Relaxed structures: NbIr3

In NbIr3, every Ir atom was replaced by Rh or W. Each began in the structure of NbIr3, and the atoms and the lattice relaxed within its symmetry.

NbIr3 (Pm-3m), relaxed in revPBE (SIESTA):
{"group": "Pm-3m", "cell": {"a": 3.93}, "sites": [["Ir", "3c", 0, 0.5, 0.5], ["Nb", "1a", 0, 0, 0]]}

NbRh3 (Pm-3m), relaxed in revPBE (SIESTA):
{"group": "Pm-3m", "cell": {"a": 3.911}, "sites": [["Nb", "1a", 0, 0, 0], ["Rh", "3c", 0, 0.5, 0.5]]}

NbW3 (Pm-3m), held on the lattice of NbIr3, relaxed in PBEsol (VASP):
{"group": "Pm-3m", "cell": {"a": 3.882}, "sites": [["Nb", "1a", 0, 0, 0], ["W", "3c", 0, 0.5, 0.5]]}

NbW3 (Pm-3m), held on the lattice of NbIr3, relaxed in PBE (Quantum ESPRESSO):
{"group": "Pm-3m", "cell": {"a": 3.918}, "sites": [["Nb", "1a", 0, 0, 0], ["W", "3c", 0, 0.5, 0.5]]}
